Relaxed structures: Ba2MgWO6

In Ba2MgWO6, one Mg atom in 4 was replaced by Cu or Sb. All runs used one cell of 40 atoms, in which the atoms and the lattice relaxed.

Ba2MgWO6 (Fm-3m), relaxed in PBE (CP2K):
{"group": "Fm-3m", "cell": {"a": 8.22}, "sites": [["Ba", "8c", 0.25, 0.25, 0.25], ["Mg", "4b", 0, 0, 0.5], ["O", "24e", 0, 0, 0.236], ["W", "4a", 0, 0, 0]]}

Cu substituting for Mg in Ba2MgWO6 (Fm-3m), 1 in 4, spin-polarized, relaxed in r2SCAN (VASP):
{"group": "Pm-3m", "cell": {"a": 8.114}, "sites": [["Ba", "8g", 0.2505, 0.2505, 0.2505], ["Cu", "1b", 0.5, 0.5, 0.5], ["Mg", "3d", 0, 0, 0.5], ["O", "6e", 0, 0, 0.2389], ["O", "6f", 0.2382, 0.5, 0.5], ["O", "12h", 0, 0.2612, 0.5], ["W", "1a", 0, 0, 0], ["W", "3c", 0, 0.5, 0.5]]}

Cu substituting for Mg in Ba2MgWO6 (Fm-3m), 1 in 4, spin-polarized, relaxed in PBEsol (VASP):
{"group": "Pm-3m", "cell": {"a": 8.067}, "sites": [["Ba", "8g", 0.2506, 0.2506, 0.2506], ["Cu", "1b", 0.5, 0.5, 0.5], ["Mg", "3d", 0, 0, 0.5], ["O", "6e", 0, 0, 0.2397], ["O", "6f", 0.2393, 0.5, 0.5], ["O", "12h", 0, 0.2604, 0.5], ["W", "1a", 0, 0, 0], ["W", "3c", 0, 0.5, 0.5]]}

Sb substituting for Mg in Ba2MgWO6 (Fm-3m), 1 in 4, relaxed in r2SCAN (VASP):
{"group": "Pm-3m", "cell": {"a": 8.218}, "sites": [["Ba", "8g", 0.2455, 0.2455, 0.2455], ["Mg", "3d", 0, 0, 0.5], ["O", "6e", 0, 0, 0.2382], ["O", "6f", 0.2338, 0.5, 0.5], ["O", "12h", 0, 0.2621, 0.5], ["Sb", "1b", 0.5, 0.5, 0.5], ["W", "1a", 0, 0, 0], ["W", "3c", 0, 0.5, 0.5]]}

Sb substituting for Mg in Ba2MgWO6 (Fm-3m), 1 in 4, relaxed in PBEsol (VASP):
{"group": "Pm-3m", "cell": {"a": 8.176}, "sites": [["Ba", "8g", 0.2453, 0.2453, 0.2453], ["Mg", "3d", 0, 0, 0.5], ["O", "6e", 0, 0, 0.2388], ["O", "6f", 0.234, 0.5, 0.5], ["O", "12h", 0, 0.2613, 0.5], ["Sb", "1b", 0.5, 0.5, 0.5], ["W", "1a", 0, 0, 0], ["W", "3c", 0, 0.5, 0.5]]}

Sb substituting for Mg in Ba2MgWO6 (Fm-3m), 1 in 4, relaxed in PBE (CP2K):
{"group": "Pm-3m", "cell": {"a": 8.324}, "sites": [["Ba", "8g", 0.2456, 0.2456, 0.2456], ["Mg", "3d", 0, 0, 0.5], ["O", "6e", 0, 0, 0.2353], ["O", "6f", 0.2311, 0.5, 0.5], ["O", "12h", 0, 0.265, 0.5], ["Sb", "1b", 0.5, 0.5, 0.5], ["W", "1a", 0, 0, 0], ["W", "3c", 0, 0.5, 0.5]]}
